Relaxed structures: Ca2Cu3ZnGe4

One point defect at a time was put into Ca2Cu3ZnGe4: Cu vacancy (4-fold site); Cu-on-Ge antisite (site 2 of 3); Ca interstitial. The perfect cell has 30 atoms. Its lattice was held, and the atoms relaxed.

A neutral Cu vacancy (4-fold site) in Ca2Cu3ZnGe4 (P-4m2), 30-atom cell, relaxed in r2SCAN:
{"group": "C222", "cell": {"a": 5.812, "b": 17.437, "c": 10.416}, "sites": [["Ca", "4k", 0.25, 0.25, 0.7515], ["Ca", "8l", 0.2476, 0.0825, 0.2449], ["Cu", "4g", 0, 0.3307, 0], ["Cu", "4k", 0.25, 0.25, 0.368], ["Cu", "8l", 0.2497, 0.4172, 0.6357], ["Ge", "2c", 0, 0.5, 0.5], ["Ge", "2d", 0, 0, 0.5], ["Ge", "4h", 0, 0.166, 0.5], ["Ge", "4h", 0, 0.334, 0.5], ["Ge", "4k", 0.25, 0.25, 0.139], ["Ge", "8l", 0.2446, 0.4143, 0.8651], ["Zn", "2b", 0, 0.5, 0], ["Zn", "4g", 0, 0.1664, 0]]}

A neutral Cu vacancy (4-fold site) in Ca2Cu3ZnGe4 (P-4m2), 30-atom cell, relaxed in PBEsol:
{"group": "C222", "cell": {"a": 5.775, "b": 17.325, "c": 10.352}, "sites": [["Ca", "4k", 0.25, 0.25, 0.7524], ["Ca", "8l", 0.2494, 0.0829, 0.2453], ["Cu", "4g", 0, 0.3312, 0], ["Cu", "4k", 0.25, 0.25, 0.3678], ["Cu", "8l", 0.25, 0.0827, 0.6364], ["Ge", "2c", 0, 0.5, 0.5], ["Ge", "2d", 0, 0, 0.5], ["Ge", "4h", 0, 0.166, 0.5], ["Ge", "4h", 0, 0.3341, 0.5], ["Ge", "4k", 0.25, 0.25, 0.1393], ["Ge", "8l", 0.2484, 0.4155, 0.8659], ["Zn", "2b", 0, 0.5, 0], ["Zn", "4g", 0, 0.1671, 0]]}

A neutral Cu-on-Ge antisite (site 2 of 3) in Ca2Cu3ZnGe4 (P-4m2), 30-atom cell, relaxed in r2SCAN:
{"group": "C222", "cell": {"a": 5.812, "b": 17.437, "c": 10.416}, "sites": [["Ca", "4k", 0.25, 0.25, 0.7493], ["Ca", "8l", 0.2496, 0.0837, 0.2506], ["Cu", "2a", 0, 0, 0], ["Cu", "2d", 0, 0, 0.5], ["Cu", "4g", 0, 0.3332, 0], ["Cu", "4k", 0.25, 0.25, 0.3699], ["Cu", "8l", 0.2433, 0.4165, 0.6323], ["Ge", "2c", 0, 0.5, 0.5], ["Ge", "4h", 0, 0.1606, 0.5], ["Ge", "4h", 0, 0.3313, 0.5], ["Ge", "4k", 0.25, 0.25, 0.1393], ["Ge", "8l", 0.2495, 0.0829, 0.8609], ["Zn", "2b", 0, 0.5, 0], ["Zn", "4g", 0, 0.1668, 0]]}

A neutral Cu-on-Ge antisite (site 2 of 3) in Ca2Cu3ZnGe4 (P-4m2), 30-atom cell, relaxed in PBEsol:
{"group": "C222", "cell": {"a": 5.775, "b": 17.325, "c": 10.352}, "sites": [["Ca", "4k", 0.25, 0.25, 0.7494], ["Ca", "8l", 0.2488, 0.0835, 0.2503], ["Cu", "2a", 0, 0, 0], ["Cu", "2d", 0, 0, 0.5], ["Cu", "4g", 0, 0.333, 0], ["Cu", "4k", 0.25, 0.25, 0.3699], ["Cu", "8l", 0.2434, 0.4167, 0.6331], ["Ge", "2c", 0, 0.5, 0.5], ["Ge", "4h", 0, 0.1603, 0.5], ["Ge", "4h", 0, 0.3316, 0.5], ["Ge", "4k", 0.25, 0.25, 0.1399], ["Ge", "8l", 0.2498, 0.083, 0.8611], ["Zn", "2b", 0, 0.5, 0], ["Zn", "4g", 0, 0.1671, 0]]}

A neutral Ca interstitial in Ca2Cu3ZnGe4 (P-4m2), 30-atom cell, relaxed in r2SCAN:
31
Lattice="4.11 4.11 0 8.22 -4.11 0 0 0 -10.4162" pbc="T T T"
Zn 6.1 -1.822 -10.288
Zn 2.028 1.8 -10.322
Cu 4.211 4.049 -10.326
Cu 7.885 0.087 -10.226
Ge 10.249 -0.011 -8.973
Ge 2.121 -0.135 -8.944
Ge 5.969 0.113 -8.866
Ca 8.215 -2.045 -7.863
Ca 8.245 2.014 -7.823
Ca 4.072 2.095 -7.814
Cu 2.253 -0.103 -6.661
Cu 10.32 0.031 -6.608
Cu 6.127 0.112 -6.589
Ge 0.292 -0.006 -5.405
Ge 2.129 1.902 -5.366
Ge 6.207 -1.872 -5.321
Ge 8.158 0.032 -5.306
Ge 4.154 -0.077 -5.159
Ge 6.274 2.065 -5.166
Cu 4.203 1.987 -3.894
Cu 8.341 -1.958 -3.847
Cu 8.303 1.988 -3.75
Ca 10.565 0.018 -3.739
Ca 2.019 0.027 -2.625
Ca 6.189 -0.032 -2.596
Ge 4.01 2.099 -1.516
Ge 8.098 -2.18 -1.423
Ge 4.027 -1.974 -1.384
Ca 9.965 -0.033 -1.337
Zn 6.027 2.028 -0.057
Cu 4.083 0.077 -0.046

A neutral Ca interstitial in Ca2Cu3ZnGe4 (P-4m2), 30-atom cell, relaxed in PBEsol:
31
Lattice="4.0834 4.0834 0 8.1669 -4.0834 0 0 0 -10.3522" pbc="T T T"
Zn 1.995 1.79 -10.263
Cu 4.151 4.012 -10.265
Zn 6.052 -1.818 -10.225
Cu 7.819 0.102 -10.133
Ge 2.1 -0.142 -8.892
Ge 10.169 -0.014 -8.93
Ge 5.903 0.108 -8.797
Ca 8.16 -2.029 -7.827
Ca 8.189 2 -7.772
Ca 4.044 2.082 -7.769
Cu 2.26 -0.098 -6.619
Cu 10.274 0.04 -6.577
Cu 6.105 0.106 -6.535
Ge 0.29 0.002 -5.396
Ge 6.192 -1.882 -5.284
Ge 8.155 0.035 -5.277
Ge 2.132 1.922 -5.343
Ge 4.142 -0.092 -5.109
Ge 6.259 2.051 -5.125
Cu 4.193 1.975 -3.884
Cu 8.324 -1.925 -3.82
Ca 10.563 0.025 -3.678
Cu 8.282 1.946 -3.703
Ca 2.009 0.029 -2.62
Ca 6.145 -0.034 -2.579
Ge 3.955 2.103 -1.528
Ge 8.013 -2.205 -1.423
Ge 3.976 -1.943 -1.359
Ca 9.818 -0.046 -1.353
Cu 4.048 0.1 -0.054
Zn 5.952 2.006 -0.06
